Relaxed structures: Mo3CrCN3

In Mo3CrCN3, one C atom in 4 was replaced by O or P. All runs used one cell of 32 atoms, in which the atoms and the lattice relaxed.

Mo3CrCN3 (P3m1), relaxed in r2SCAN (VASP):
{"group": "P3m1", "cell": {"a": 2.852, "c": 11.001}, "sites": [["C", "1a", 0, 0, 0.8673], ["Cr", "1b", "1/3", "2/3", 0.4988], ["Mo", "1b", "1/3", "2/3", 0.2593], ["Mo", "1b", "1/3", "2/3", 0.7414], ["Mo", "1b", "1/3", "2/3", 0.9976], ["N", "1a", 0, 0, 0.6148], ["N", "1c", "2/3", "1/3", 0.1365], ["N", "1c", "2/3", "1/3", 0.3842]]}

Mo3CrCN3 (P3m1), relaxed in PBEsol (Quantum ESPRESSO):
{"group": "P3m1", "cell": {"a": 2.828, "c": 10.946}, "sites": [["C", "1a", 0, 0, 0.1323], ["Cr", "1b", "1/3", "2/3", 0.5014], ["Mo", "1b", "1/3", "2/3", 0.0018], ["Mo", "1b", "1/3", "2/3", 0.2588], ["Mo", "1b", "1/3", "2/3", 0.741], ["N", "1a", 0, 0, 0.3857], ["N", "1c", "2/3", "1/3", 0.6149], ["N", "1c", "2/3", "1/3", 0.8642]]}

Mo3CrCN3 (P3m1), relaxed in LDA (CP2K):
{"group": "P3m1", "cell": {"a": 2.816, "c": 10.889}, "sites": [["C", "1a", 0, 0, 0.8674], ["Cr", "1b", "1/3", "2/3", 0.4986], ["Mo", "1b", "1/3", "2/3", 0.2595], ["Mo", "1b", "1/3", "2/3", 0.7407], ["Mo", "1b", "1/3", "2/3", 0.9982], ["N", "1a", 0, 0, 0.6133], ["N", "1c", "2/3", "1/3", 0.1358], ["N", "1c", "2/3", "1/3", 0.3863]]}

O substituting for C in Mo3CrCN3 (P3m1), 1 in 4, relaxed in r2SCAN (VASP):
{"group": "P3m1", "cell": {"a": 5.702, "c": 11.024}, "sites": [["C", "3d", 0.0002, 0.5001, 0.8661], ["Cr", "1c", "2/3", "1/3", 0.4983], ["Cr", "3d", 0.1615, 0.323, 0.4987], ["Mo", "1c", "2/3", "1/3", 0.2593], ["Mo", "1c", "2/3", "1/3", 0.7406], ["Mo", "1c", "2/3", "1/3", 0.9972], ["Mo", "3d", 0.166, 0.332, 0.2599], ["Mo", "3d", 0.1691, 0.3382, 0.7394], ["Mo", "3d", 0.1773, 0.3547, 0], ["N", "1a", 0, 0, 0.6181], ["N", "1b", "1/3", "2/3", 0.1347], ["N", "1b", "1/3", "2/3", 0.3845], ["N", "3d", 0.0027, 0.5014, 0.6142], ["N", "3d", 0.3325, 0.1662, 0.1366], ["N", "3d", 0.3338, 0.1669, 0.3841], ["O", "1a", 0, 0, 0.8701]]}

O substituting for C in Mo3CrCN3 (P3m1), 1 in 4, relaxed in PBEsol (Quantum ESPRESSO):
{"group": "P3m1", "cell": {"a": 5.65, "c": 10.974}, "sites": [["C", "3d", 0.0003, 0.5002, 0.8668], ["Cr", "1c", "2/3", "1/3", 0.498], ["Cr", "3d", 0.1603, 0.3207, 0.4988], ["Mo", "1c", "2/3", "1/3", 0.2591], ["Mo", "1c", "2/3", "1/3", 0.7403], ["Mo", "1c", "2/3", "1/3", 0.9978], ["Mo", "3d", 0.1663, 0.3325, 0.2596], ["Mo", "3d", 0.1689, 0.3377, 0.7397], ["Mo", "3d", 0.1743, 0.3487, 0.0007], ["N", "1a", 0, 0, 0.6176], ["N", "1b", "1/3", "2/3", 0.1328], ["N", "1b", "1/3", "2/3", 0.3859], ["N", "3d", 0.0032, 0.5016, 0.6136], ["N", "3d", 0.3329, 0.1664, 0.136], ["N", "3d", 0.334, 0.167, 0.3849], ["O", "1a", 0, 0, 0.8682]]}

O substituting for C in Mo3CrCN3 (P3m1), 1 in 4, relaxed in LDA (CP2K):
{"group": "P3m1", "cell": {"a": 5.625, "c": 10.917}, "sites": [["C", "3d", 0.0004, 0.5002, 0.8664], ["Cr", "1c", "2/3", "1/3", 0.4982], ["Cr", "3d", 0.1606, 0.3213, 0.4987], ["Mo", "1c", "2/3", "1/3", 0.2597], ["Mo", "1c", "2/3", "1/3", 0.7399], ["Mo", "1c", "2/3", "1/3", 0.9979], ["Mo", "3d", 0.1663, 0.3326, 0.2601], ["Mo", "3d", 0.1689, 0.3377, 0.7391], ["Mo", "3d", 0.1741, 0.3482, 0.0006], ["N", "1a", 0, 0, 0.6163], ["N", "1b", "1/3", "2/3", 0.1332], ["N", "1b", "1/3", "2/3", 0.3874], ["N", "3d", 0.0029, 0.5015, 0.6124], ["N", "3d", 0.3329, 0.1664, 0.1361], ["N", "3d", 0.334, 0.167, 0.3861], ["O", "1a", 0, 0, 0.8681]]}
